Relaxed structures: Cd2Zn4SeTe5

In Cd2Zn4SeTe5, every Cd atom was replaced by Mg or Hg. Each began in the structure of Cd2Zn4SeTe5, and the atoms and the lattice relaxed within its symmetry.

Cd2Zn4SeTe5 (P3m1), relaxed in PBEsol (GPAW):
{"group": "P3m1", "cell": {"a": 4.324, "c": 21.34}, "sites": [["Cd", "1a", 0, 0, 0.7422], ["Cd", "1b", "1/3", "2/3", 0.9255], ["Se", "1a", 0, 0, 0.1317], ["Te", "1a", 0, 0, 0.6121], ["Te", "1b", "1/3", "2/3", 0.2864], ["Te", "1b", "1/3", "2/3", 0.7959], ["Te", "1c", "2/3", "1/3", 0.4492], ["Te", "1c", "2/3", "1/3", 0.9787], ["Zn", "1a", 0, 0, 0.2462], ["Zn", "1b", "1/3", "2/3", 0.4091], ["Zn", "1c", "2/3", "1/3", 0.1013], ["Zn", "1c", "2/3", "1/3", 0.5719]]}

Cd2Zn4SeTe5 (P3m1), relaxed in LDA (VASP):
{"group": "P3m1", "cell": {"a": 4.287, "c": 21.175}, "sites": [["Cd", "1a", 0, 0, 0.7418], ["Cd", "1b", "1/3", "2/3", 0.9256], ["Se", "1a", 0, 0, 0.1319], ["Te", "1a", 0, 0, 0.6116], ["Te", "1b", "1/3", "2/3", 0.2863], ["Te", "1b", "1/3", "2/3", 0.7959], ["Te", "1c", "2/3", "1/3", 0.4489], ["Te", "1c", "2/3", "1/3", 0.9793], ["Zn", "1a", 0, 0, 0.2462], ["Zn", "1b", "1/3", "2/3", 0.4089], ["Zn", "1c", "2/3", "1/3", 0.1018], ["Zn", "1c", "2/3", "1/3", 0.5716]]}

Cd2Zn4SeTe5 (P3m1), relaxed in HSE12s (VASP):
{"group": "P3m1", "cell": {"a": 4.381, "c": 21.657}, "sites": [["Cd", "1a", 0, 0, 0.7428], ["Cd", "1b", "1/3", "2/3", 0.9257], ["Se", "1a", 0, 0, 0.1316], ["Te", "1a", 0, 0, 0.6126], ["Te", "1b", "1/3", "2/3", 0.2862], ["Te", "1b", "1/3", "2/3", 0.7959], ["Te", "1c", "2/3", "1/3", 0.4494], ["Te", "1c", "2/3", "1/3", 0.9783], ["Zn", "1a", 0, 0, 0.2456], ["Zn", "1b", "1/3", "2/3", 0.4089], ["Zn", "1c", "2/3", "1/3", 0.1008], ["Zn", "1c", "2/3", "1/3", 0.5722]]}

Cd2Zn4SeTe5 (P3m1), relaxed in HSE06 (VASP):
{"group": "P3m1", "cell": {"a": 4.38, "c": 21.657}, "sites": [["Cd", "1a", 0, 0, 0.7425], ["Cd", "1b", "1/3", "2/3", 0.9256], ["Se", "1a", 0, 0, 0.1318], ["Te", "1a", 0, 0, 0.6124], ["Te", "1b", "1/3", "2/3", 0.2863], ["Te", "1b", "1/3", "2/3", 0.7959], ["Te", "1c", "2/3", "1/3", 0.4493], ["Te", "1c", "2/3", "1/3", 0.9785], ["Zn", "1a", 0, 0, 0.2459], ["Zn", "1b", "1/3", "2/3", 0.4089], ["Zn", "1c", "2/3", "1/3", 0.1009], ["Zn", "1c", "2/3", "1/3", 0.572]]}

Cd2Zn4SeTe5 (P3m1), relaxed in vdW-DF-C09 (SIESTA):
{"group": "P3m1", "cell": {"a": 4.37, "c": 21.569}, "sites": [["Cd", "1a", 0, 0, 0.7428], ["Cd", "1b", "1/3", "2/3", 0.9256], ["Se", "1a", 0, 0, 0.1304], ["Te", "1a", 0, 0, 0.6129], ["Te", "1b", "1/3", "2/3", 0.2856], ["Te", "1b", "1/3", "2/3", 0.796], ["Te", "1c", "2/3", "1/3", 0.4494], ["Te", "1c", "2/3", "1/3", 0.9787], ["Zn", "1a", 0, 0, 0.2449], ["Zn", "1b", "1/3", "2/3", 0.4088], ["Zn", "1c", "2/3", "1/3", 0.1021], ["Zn", "1c", "2/3", "1/3", 0.5728]]}

Mg2Zn4SeTe5 (P3m1), relaxed in LDA (VASP):
{"group": "P3m1", "cell": {"a": 4.265, "c": 21.181}, "sites": [["Mg", "1a", 0, 0, 0.7435], ["Mg", "1b", "1/3", "2/3", 0.9258], ["Se", "1a", 0, 0, 0.1313], ["Te", "1a", 0, 0, 0.6131], ["Te", "1b", "1/3", "2/3", 0.2862], ["Te", "1b", "1/3", "2/3", 0.7961], ["Te", "1c", "2/3", "1/3", 0.4494], ["Te", "1c", "2/3", "1/3", 0.9778], ["Zn", "1a", 0, 0, 0.2456], ["Zn", "1b", "1/3", "2/3", 0.4088], ["Zn", "1c", "2/3", "1/3", 0.1005], ["Zn", "1c", "2/3", "1/3", 0.5719]]}

Mg2Zn4SeTe5 (P3m1), relaxed in HSE06 (VASP):
{"group": "P3m1", "cell": {"a": 4.351, "c": 21.534}, "sites": [["Mg", "1a", 0, 0, 0.7454], ["Mg", "1b", "1/3", "2/3", 0.9252], ["Se", "1a", 0, 0, 0.13], ["Te", "1a", 0, 0, 0.6157], ["Te", "1b", "1/3", "2/3", 0.2861], ["Te", "1b", "1/3", "2/3", 0.7959], ["Te", "1c", "2/3", "1/3", 0.4505], ["Te", "1c", "2/3", "1/3", 0.975], ["Zn", "1a", 0, 0, 0.2447], ["Zn", "1b", "1/3", "2/3", 0.4093], ["Zn", "1c", "2/3", "1/3", 0.0984], ["Zn", "1c", "2/3", "1/3", 0.5738]]}

Mg2Zn4SeTe5 (P3m1), relaxed in vdW-DF-C09 (SIESTA):
{"group": "P3m1", "cell": {"a": 4.357, "c": 21.5}, "sites": [["Mg", "1a", 0, 0, 0.7447], ["Mg", "1b", "1/3", "2/3", 0.9258], ["Se", "1a", 0, 0, 0.1296], ["Te", "1a", 0, 0, 0.6146], ["Te", "1b", "1/3", "2/3", 0.2855], ["Te", "1b", "1/3", "2/3", 0.796], ["Te", "1c", "2/3", "1/3", 0.4499], ["Te", "1c", "2/3", "1/3", 0.9764], ["Zn", "1a", 0, 0, 0.2444], ["Zn", "1b", "1/3", "2/3", 0.4091], ["Zn", "1c", "2/3", "1/3", 0.1004], ["Zn", "1c", "2/3", "1/3", 0.5734]]}

Hg2Zn4SeTe5 (P3m1), relaxed in LDA (VASP):
{"group": "P3m1", "cell": {"a": 4.297, "c": 21.209}, "sites": [["Hg", "1a", 0, 0, 0.7405], ["Hg", "1b", "1/3", "2/3", 0.9255], ["Se", "1a", 0, 0, 0.1322], ["Te", "1a", 0, 0, 0.6107], ["Te", "1b", "1/3", "2/3", 0.2863], ["Te", "1b", "1/3", "2/3", 0.7962], ["Te", "1c", "2/3", "1/3", 0.4486], ["Te", "1c", "2/3", "1/3", 0.9804], ["Zn", "1a", 0, 0, 0.2464], ["Zn", "1b", "1/3", "2/3", 0.4087], ["Zn", "1c", "2/3", "1/3", 0.1032], ["Zn", "1c", "2/3", "1/3", 0.5712]]}

Hg2Zn4SeTe5 (P3m1), relaxed in HSE12s (VASP):
{"group": "P3m1", "cell": {"a": 4.391, "c": 21.542}, "sites": [["Hg", "1a", 0, 0, 0.7433], ["Hg", "1b", "1/3", "2/3", 0.925], ["Se", "1a", 0, 0, 0.1312], ["Te", "1a", 0, 0, 0.6133], ["Te", "1b", "1/3", "2/3", 0.2863], ["Te", "1b", "1/3", "2/3", 0.7956], ["Te", "1c", "2/3", "1/3", 0.4499], ["Te", "1c", "2/3", "1/3", 0.9772], ["Zn", "1a", 0, 0, 0.2457], ["Zn", "1b", "1/3", "2/3", 0.4095], ["Zn", "1c", "2/3", "1/3", 0.0994], ["Zn", "1c", "2/3", "1/3", 0.5735]]}

Hg2Zn4SeTe5 (P3m1), relaxed in HSE06 (VASP):
{"group": "P3m1", "cell": {"a": 4.391, "c": 21.553}, "sites": [["Hg", "1a", 0, 0, 0.7429], ["Hg", "1b", "1/3", "2/3", 0.925], ["Se", "1a", 0, 0, 0.1316], ["Te", "1a", 0, 0, 0.6128], ["Te", "1b", "1/3", "2/3", 0.2864], ["Te", "1b", "1/3", "2/3", 0.7956], ["Te", "1c", "2/3", "1/3", 0.4498], ["Te", "1c", "2/3", "1/3", 0.9776], ["Zn", "1a", 0, 0, 0.2461], ["Zn", "1b", "1/3", "2/3", 0.4095], ["Zn", "1c", "2/3", "1/3", 0.0996], ["Zn", "1c", "2/3", "1/3", 0.5732]]}

Hg2Zn4SeTe5 (P3m1), relaxed in vdW-DF-C09 (SIESTA):
{"group": "P3m1", "cell": {"a": 4.383, "c": 21.597}, "sites": [["Hg", "1a", 0, 0, 0.742], ["Hg", "1b", "1/3", "2/3", 0.926], ["Se", "1a", 0, 0, 0.1306], ["Te", "1a", 0, 0, 0.6123], ["Te", "1b", "1/3", "2/3", 0.2855], ["Te", "1b", "1/3", "2/3", 0.7967], ["Te", "1c", "2/3", "1/3", 0.4487], ["Te", "1c", "2/3", "1/3", 0.9798], ["Zn", "1a", 0, 0, 0.245], ["Zn", "1b", "1/3", "2/3", 0.4084], ["Zn", "1c", "2/3", "1/3", 0.1036], ["Zn", "1c", "2/3", "1/3", 0.5715]]}

Mg2Zn4SeTe5 (P3m1), held on the lattice of Cd2Zn4SeTe5, relaxed in PBEsol (GPAW):
{"group": "P3m1", "cell": {"a": 4.324, "c": 21.339}, "sites": [["Mg", "1a", 0, 0, 0.7437], ["Mg", "1b", "1/3", "2/3", 0.9259], ["Se", "1a", 0, 0, 0.1313], ["Te", "1a", 0, 0, 0.613], ["Te", "1b", "1/3", "2/3", 0.2862], ["Te", "1b", "1/3", "2/3", 0.7958], ["Te", "1c", "2/3", "1/3", 0.4493], ["Te", "1c", "2/3", "1/3", 0.9773], ["Zn", "1a", 0, 0, 0.2459], ["Zn", "1b", "1/3", "2/3", 0.4091], ["Zn", "1c", "2/3", "1/3", 0.1003], ["Zn", "1c", "2/3", "1/3", 0.5721]]}

Mg2Zn4SeTe5 (P3m1), held on the lattice of Cd2Zn4SeTe5, relaxed in LDA (VASP):
{"group": "P3m1", "cell": {"a": 4.287, "c": 21.176}, "sites": [["Mg", "1a", 0, 0, 0.7437], ["Mg", "1b", "1/3", "2/3", 0.926], ["Se", "1a", 0, 0, 0.1313], ["Te", "1a", 0, 0, 0.613], ["Te", "1b", "1/3", "2/3", 0.2861], ["Te", "1b", "1/3", "2/3", 0.7959], ["Te", "1c", "2/3", "1/3", 0.4493], ["Te", "1c", "2/3", "1/3", 0.9775], ["Zn", "1a", 0, 0, 0.2458], ["Zn", "1b", "1/3", "2/3", 0.409], ["Zn", "1c", "2/3", "1/3", 0.1005], ["Zn", "1c", "2/3", "1/3", 0.5721]]}

Mg2Zn4SeTe5 (P3m1), held on the lattice of Cd2Zn4SeTe5, relaxed in HSE06 (VASP):
{"group": "P3m1", "cell": {"a": 4.38, "c": 21.656}, "sites": [["Mg", "1a", 0, 0, 0.7456], ["Mg", "1b", "1/3", "2/3", 0.9253], ["Se", "1a", 0, 0, 0.1301], ["Te", "1a", 0, 0, 0.6156], ["Te", "1b", "1/3", "2/3", 0.2861], ["Te", "1b", "1/3", "2/3", 0.7958], ["Te", "1c", "2/3", "1/3", 0.4505], ["Te", "1c", "2/3", "1/3", 0.9748], ["Zn", "1a", 0, 0, 0.2447], ["Zn", "1b", "1/3", "2/3", 0.4094], ["Zn", "1c", "2/3", "1/3", 0.0982], ["Zn", "1c", "2/3", "1/3", 0.5738]]}

Mg2Zn4SeTe5 (P3m1), held on the lattice of Cd2Zn4SeTe5, relaxed in vdW-DF-C09 (SIESTA):
{"group": "P3m1", "cell": {"a": 4.371, "c": 21.567}, "sites": [["Mg", "1a", 0, 0, 0.7447], ["Mg", "1b", "1/3", "2/3", 0.9258], ["Se", "1a", 0, 0, 0.1299], ["Te", "1a", 0, 0, 0.6145], ["Te", "1b", "1/3", "2/3", 0.2857], ["Te", "1b", "1/3", "2/3", 0.7958], ["Te", "1c", "2/3", "1/3", 0.4499], ["Te", "1c", "2/3", "1/3", 0.9763], ["Zn", "1a", 0, 0, 0.2448], ["Zn", "1b", "1/3", "2/3", 0.4092], ["Zn", "1c", "2/3", "1/3", 0.1001], ["Zn", "1c", "2/3", "1/3", 0.5734]]}
